Relaxed structures: Bi2OSe2

In Bi2OSe2, every Se atom was replaced by S or Te. Each began in the structure of Bi2OSe2, and the atoms and the lattice relaxed within its symmetry.

Bi2OSe2 (P4/nmm), relaxed in r2SCAN+D3(BJ) (VASP):
{"group": "P4/nmm", "origin": 2, "cell": {"a": 4.039, "c": 14.626}, "sites": [["Bi", "2c", 0.25, 0.25, 0.4161], ["Bi", "2c", 0.25, 0.25, 0.8637], ["O", "2b", 0.25, 0.75, 0.5], ["Se", "2c", 0.25, 0.25, 0.1001], ["Se", "2c", 0.25, 0.25, 0.6835]]}

Bi2OSe2 (P4/nmm), relaxed in rev-vdW-DF2 (VASP):
{"group": "P4/nmm", "origin": 2, "cell": {"a": 4.062, "c": 14.72}, "sites": [["Bi", "2c", 0.25, 0.25, 0.4158], ["Bi", "2c", 0.25, 0.25, 0.8641], ["O", "2b", 0.25, 0.75, 0.5], ["Se", "2c", 0.25, 0.25, 0.0971], ["Se", "2c", 0.25, 0.25, 0.683]]}

Bi2OSe2 (P4/nmm), relaxed in vdW-DF-cx (SIESTA):
{"group": "P4/nmm", "origin": 2, "cell": {"a": 4.083, "c": 14.656}, "sites": [["Bi", "2c", 0.25, 0.25, 0.4143], ["Bi", "2c", 0.25, 0.25, 0.865], ["O", "2b", 0.25, 0.75, 0.5], ["Se", "2c", 0.25, 0.25, 0.0948], ["Se", "2c", 0.25, 0.25, 0.6818]]}

Bi2OS2 (P4/nmm), relaxed in vdW-DF-cx (SIESTA):
{"group": "P4/nmm", "origin": 2, "cell": {"a": 3.993, "c": 13.828}, "sites": [["Bi", "2c", 0.25, 0.25, 0.4069], ["Bi", "2c", 0.25, 0.25, 0.8702], ["O", "2b", 0.25, 0.75, 0.5], ["S", "2c", 0.25, 0.25, 0.1032], ["S", "2c", 0.25, 0.25, 0.6855]]}

Bi2OTe2 (P4/nmm), unstable to distortion according to a learned potential, relaxed in r2SCAN+D3(BJ) (VASP):
{"group": "P4/nmm", "origin": 2, "cell": {"a": 4.197, "c": 15.921}, "sites": [["Bi", "2c", 0.25, 0.25, 0.4265], ["Bi", "2c", 0.25, 0.25, 0.8565], ["O", "2b", 0.25, 0.75, 0.5], ["Te", "2c", 0.25, 0.25, 0.0941], ["Te", "2c", 0.25, 0.25, 0.6773]]}

Bi2OTe2 (P4/nmm), unstable to distortion according to a learned potential, relaxed in rev-vdW-DF2 (VASP):
{"group": "P4/nmm", "origin": 2, "cell": {"a": 4.218, "c": 15.98}, "sites": [["Bi", "2c", 0.25, 0.25, 0.4261], ["Bi", "2c", 0.25, 0.25, 0.8574], ["O", "2b", 0.25, 0.75, 0.5], ["Te", "2c", 0.25, 0.25, 0.0906], ["Te", "2c", 0.25, 0.25, 0.677]]}

Bi2OTe2 (P4/nmm), held on the lattice of Bi2OSe2, relaxed in r2SCAN+D3(BJ) (VASP):
{"group": "P4/nmm", "origin": 2, "cell": {"a": 4.039, "c": 14.625}, "sites": [["Bi", "2c", 0.25, 0.25, 0.4186], ["Bi", "2c", 0.25, 0.25, 0.867], ["O", "2b", 0.25, 0.75, 0.5], ["Te", "2c", 0.25, 0.25, 0.0946], ["Te", "2c", 0.25, 0.25, 0.6792]]}

Bi2OTe2 (P4/nmm), held on the lattice of Bi2OSe2, relaxed in rev-vdW-DF2 (VASP):
{"group": "P4/nmm", "origin": 2, "cell": {"a": 4.062, "c": 14.72}, "sites": [["Bi", "2c", 0.25, 0.25, 0.4185], ["Bi", "2c", 0.25, 0.25, 0.8657], ["O", "2b", 0.25, 0.75, 0.5], ["Te", "2c", 0.25, 0.25, 0.0918], ["Te", "2c", 0.25, 0.25, 0.6777]]}
